Relaxed structures: Hf5TiS6

Biaxial strain was applied to Hf5TiS6 in the (0001) plane. Positive strain is tensile. The atoms and the rest of the lattice relaxed, so that the only stress is the imposed one.

Hf5TiS6 (P-62m), relaxed in LDA (VASP):
{"group": "P-62m", "cell": {"a": 5.752, "c": 6.69}, "sites": [["Hf", "1a", 0, 0, 0], ["Hf", "2c", "1/3", "2/3", 0], ["Hf", "2d", "1/3", "2/3", 0.5], ["S", "6i", 0, 0.3287, 0.2539], ["Ti", "1b", 0, 0, 0.5]]}

Hf5TiS6 (P-62m), relaxed in r2SCAN-L (VASP):
{"group": "P-62m", "cell": {"a": 5.842, "c": 6.813}, "sites": [["Hf", "1a", 0, 0, 0], ["Hf", "2c", "1/3", "2/3", 0], ["Hf", "2d", "1/3", "2/3", 0.5], ["S", "6i", 0, 0.3298, 0.2534], ["Ti", "1b", 0, 0, 0.5]]}

Hf5TiS6 (P-62m), relaxed in r2SCAN+SOC (our DFT code):
{"group": "P-62m", "cell": {"a": 5.848, "c": 6.787}, "sites": [["Hf", "1a", 0, 0, 0], ["Hf", "2c", "1/3", "2/3", 0], ["Hf", "2d", "1/3", "2/3", 0.5], ["S", "6i", 0, 0.3297, 0.2535], ["Ti", "1b", 0, 0, 0.5]]}

Hf5TiS6 (P-62m), -1% biaxial strain in the (0001) plane, relaxed in r2SCAN (our DFT code):
{"group": "P-62m", "cell": {"a": 5.794, "c": 6.84}, "sites": [["Hf", "1a", 0, 0, 0], ["Hf", "2c", "1/3", "2/3", 0], ["Hf", "2d", "1/3", "2/3", 0.5], ["S", "6i", 0, 0.3295, 0.2537], ["Ti", "1b", 0, 0, 0.5]]}

Hf5TiS6 (P-62m), -1% biaxial strain in the (0001) plane, relaxed in PBEsol (our DFT code):
{"group": "P-62m", "cell": {"a": 5.731, "c": 6.792}, "sites": [["Hf", "1a", 0, 0, 0], ["Hf", "2c", "1/3", "2/3", 0], ["Hf", "2d", "1/3", "2/3", 0.5], ["S", "6i", 0, 0.3286, 0.254], ["Ti", "1b", 0, 0, 0.5]]}

Hf5TiS6 (P-62m), -1% biaxial strain in the (0001) plane, relaxed in LDA (VASP):
{"group": "P-62m", "cell": {"a": 5.694, "c": 6.745}, "sites": [["Hf", "1a", 0, 0, 0], ["Hf", "2c", "1/3", "2/3", 0], ["Hf", "2d", "1/3", "2/3", 0.5], ["S", "6i", 0, 0.3286, 0.254], ["Ti", "1b", 0, 0, 0.5]]}

Hf5TiS6 (P-62m), -1% biaxial strain in the (0001) plane, relaxed in r2SCAN-L (VASP):
{"group": "P-62m", "cell": {"a": 5.784, "c": 6.862}, "sites": [["Hf", "1a", 0, 0, 0], ["Hf", "2c", "1/3", "2/3", 0], ["Hf", "2d", "1/3", "2/3", 0.5], ["S", "6i", 0, 0.3297, 0.2536], ["Ti", "1b", 0, 0, 0.5]]}

Hf5TiS6 (P-62m), -1% biaxial strain in the (0001) plane, relaxed in r2SCAN+SOC (our DFT code):
{"group": "P-62m", "cell": {"a": 5.79, "c": 6.834}, "sites": [["Hf", "1a", 0, 0, 0], ["Hf", "2c", "1/3", "2/3", 0], ["Hf", "2d", "1/3", "2/3", 0.5], ["S", "6i", 0, 0.3295, 0.2536], ["Ti", "1b", 0, 0, 0.5]]}

Hf5TiS6 (P-62m), -1% biaxial strain in the (0001) plane, relaxed in HSE06 (our DFT code):
{"group": "P-62m", "cell": {"a": 5.777, "c": 6.826}, "sites": [["Hf", "1a", 0, 0, 0], ["Hf", "2c", "1/3", "2/3", 0], ["Hf", "2d", "1/3", "2/3", 0.5], ["S", "6i", 0, 0.3289, 0.2541], ["Ti", "1b", 0, 0, 0.5]]}

Hf5TiS6 (P-62m), +1% biaxial strain in the (0001) plane, relaxed in r2SCAN (our DFT code):
{"group": "P-62m", "cell": {"a": 5.911, "c": 6.75}, "sites": [["Hf", "1a", 0, 0, 0], ["Hf", "2c", "1/3", "2/3", 0], ["Hf", "2d", "1/3", "2/3", 0.5], ["S", "6i", 0, 0.3297, 0.2534], ["Ti", "1b", 0, 0, 0.5]]}

Hf5TiS6 (P-62m), +1% biaxial strain in the (0001) plane, relaxed in PBEsol (our DFT code):
{"group": "P-62m", "cell": {"a": 5.847, "c": 6.691}, "sites": [["Hf", "1a", 0, 0, 0], ["Hf", "2c", "1/3", "2/3", 0], ["Hf", "2d", "1/3", "2/3", 0.5], ["S", "6i", 0, 0.3288, 0.2538], ["Ti", "1b", 0, 0, 0.5]]}

Hf5TiS6 (P-62m), +1% biaxial strain in the (0001) plane, relaxed in LDA (VASP):
{"group": "P-62m", "cell": {"a": 5.809, "c": 6.641}, "sites": [["Hf", "1a", 0, 0, 0], ["Hf", "2c", "1/3", "2/3", 0], ["Hf", "2d", "1/3", "2/3", 0.5], ["S", "6i", 0, 0.3288, 0.2538], ["Ti", "1b", 0, 0, 0.5]]}

Hf5TiS6 (P-62m), +1% biaxial strain in the (0001) plane, relaxed in r2SCAN-L (VASP):
{"group": "P-62m", "cell": {"a": 5.901, "c": 6.766}, "sites": [["Hf", "1a", 0, 0, 0], ["Hf", "2c", "1/3", "2/3", 0], ["Hf", "2d", "1/3", "2/3", 0.5], ["S", "6i", 0, 0.3299, 0.2533], ["Ti", "1b", 0, 0, 0.5]]}

Hf5TiS6 (P-62m), +1% biaxial strain in the (0001) plane, relaxed in r2SCAN+SOC (our DFT code):
{"group": "P-62m", "cell": {"a": 5.907, "c": 6.744}, "sites": [["Hf", "1a", 0, 0, 0], ["Hf", "2c", "1/3", "2/3", 0], ["Hf", "2d", "1/3", "2/3", 0.5], ["S", "6i", 0, 0.3298, 0.2533], ["Ti", "1b", 0, 0, 0.5]]}

Hf5TiS6 (P-62m), +1% biaxial strain in the (0001) plane, relaxed in HSE06 (our DFT code):
{"group": "P-62m", "cell": {"a": 5.893, "c": 6.738}, "sites": [["Hf", "1a", 0, 0, 0], ["Hf", "2c", "1/3", "2/3", 0], ["Hf", "2d", "1/3", "2/3", 0.5], ["S", "6i", 0, 0.3292, 0.2539], ["Ti", "1b", 0, 0, 0.5]]}

Hf5TiS6 (P-62m), +2% biaxial strain in the (0001) plane, relaxed in r2SCAN (our DFT code):
{"group": "P-62m", "cell": {"a": 5.97, "c": 6.709}, "sites": [["Hf", "1a", 0, 0, 0], ["Hf", "2c", "1/3", "2/3", 0], ["Hf", "2d", "1/3", "2/3", 0.5], ["S", "6i", 0, 0.3299, 0.2532], ["Ti", "1b", 0, 0, 0.5]]}

Hf5TiS6 (P-62m), +2% biaxial strain in the (0001) plane, relaxed in PBEsol (our DFT code):
{"group": "P-62m", "cell": {"a": 5.905, "c": 6.647}, "sites": [["Hf", "1a", 0, 0, 0], ["Hf", "2c", "1/3", "2/3", 0], ["Hf", "2d", "1/3", "2/3", 0.5], ["S", "6i", 0, 0.3289, 0.2537], ["Ti", "1b", 0, 0, 0.5]]}

Hf5TiS6 (P-62m), +2% biaxial strain in the (0001) plane, relaxed in LDA (VASP):
{"group": "P-62m", "cell": {"a": 5.867, "c": 6.596}, "sites": [["Hf", "1a", 0, 0, 0], ["Hf", "2c", "1/3", "2/3", 0], ["Hf", "2d", "1/3", "2/3", 0.5], ["S", "6i", 0, 0.3289, 0.2536], ["Ti", "1b", 0, 0, 0.5]]}

Hf5TiS6 (P-62m), +2% biaxial strain in the (0001) plane, relaxed in r2SCAN-L (VASP):
{"group": "P-62m", "cell": {"a": 5.959, "c": 6.723}, "sites": [["Hf", "1a", 0, 0, 0], ["Hf", "2c", "1/3", "2/3", 0], ["Hf", "2d", "1/3", "2/3", 0.5], ["S", "6i", 0, 0.33, 0.2532], ["Ti", "1b", 0, 0, 0.5]]}

Hf5TiS6 (P-62m), +2% biaxial strain in the (0001) plane, relaxed in r2SCAN+SOC (our DFT code):
{"group": "P-62m", "cell": {"a": 5.965, "c": 6.703}, "sites": [["Hf", "1a", 0, 0, 0], ["Hf", "2c", "1/3", "2/3", 0], ["Hf", "2d", "1/3", "2/3", 0.5], ["S", "6i", 0, 0.3299, 0.2532], ["Ti", "1b", 0, 0, 0.5]]}

Hf5TiS6 (P-62m), +2% biaxial strain in the (0001) plane, relaxed in HSE06 (our DFT code):
{"group": "P-62m", "cell": {"a": 5.952, "c": 6.698}, "sites": [["Hf", "1a", 0, 0, 0], ["Hf", "2c", "1/3", "2/3", 0], ["Hf", "2d", "1/3", "2/3", 0.5], ["S", "6i", 0, 0.3294, 0.2537], ["Ti", "1b", 0, 0, 0.5]]}

Hf5TiS6 (P-62m), +2% biaxial strain in the (0001) plane, other dimensions held, relaxed in r2SCAN (our DFT code):
{"group": "P-62m", "cell": {"a": 5.97, "c": 6.794}, "sites": [["Hf", "1a", 0, 0, 0], ["Hf", "2c", "1/3", "2/3", 0], ["Hf", "2d", "1/3", "2/3", 0.5], ["S", "6i", 0, 0.3302, 0.2532], ["Ti", "1b", 0, 0, 0.5]]}

Hf5TiS6 (P-62m), +2% biaxial strain in the (0001) plane, other dimensions held, relaxed in PBEsol (our DFT code):
{"group": "P-62m", "cell": {"a": 5.905, "c": 6.74}, "sites": [["Hf", "1a", 0, 0, 0], ["Hf", "2c", "1/3", "2/3", 0], ["Hf", "2d", "1/3", "2/3", 0.5], ["S", "6i", 0, 0.3292, 0.2537], ["Ti", "1b", 0, 0, 0.5]]}

Hf5TiS6 (P-62m), +2% biaxial strain in the (0001) plane, other dimensions held, relaxed in LDA (VASP):
{"group": "P-62m", "cell": {"a": 5.867, "c": 6.691}, "sites": [["Hf", "1a", 0, 0, 0], ["Hf", "2c", "1/3", "2/3", 0], ["Hf", "2d", "1/3", "2/3", 0.5], ["S", "6i", 0, 0.3292, 0.2536], ["Ti", "1b", 0, 0, 0.5]]}

Hf5TiS6 (P-62m), +2% biaxial strain in the (0001) plane, other dimensions held, relaxed in r2SCAN-L (VASP):
{"group": "P-62m", "cell": {"a": 5.959, "c": 6.813}, "sites": [["Hf", "1a", 0, 0, 0], ["Hf", "2c", "1/3", "2/3", 0], ["Hf", "2d", "1/3", "2/3", 0.5], ["S", "6i", 0, 0.3304, 0.2531], ["Ti", "1b", 0, 0, 0.5]]}

Hf5TiS6 (P-62m), +2% biaxial strain in the (0001) plane, other dimensions held, relaxed in r2SCAN+SOC (our DFT code):
{"group": "P-62m", "cell": {"a": 5.965, "c": 6.787}, "sites": [["Hf", "1a", 0, 0, 0], ["Hf", "2c", "1/3", "2/3", 0], ["Hf", "2d", "1/3", "2/3", 0.5], ["S", "6i", 0, 0.3302, 0.2531], ["Ti", "1b", 0, 0, 0.5]]}

Hf5TiS6 (P-62m), +2% biaxial strain in the (0001) plane, other dimensions held, relaxed in HSE06 (our DFT code):
{"group": "P-62m", "cell": {"a": 5.952, "c": 6.78}, "sites": [["Hf", "1a", 0, 0, 0], ["Hf", "2c", "1/3", "2/3", 0], ["Hf", "2d", "1/3", "2/3", 0.5], ["S", "6i", 0, 0.3297, 0.2537], ["Ti", "1b", 0, 0, 0.5]]}
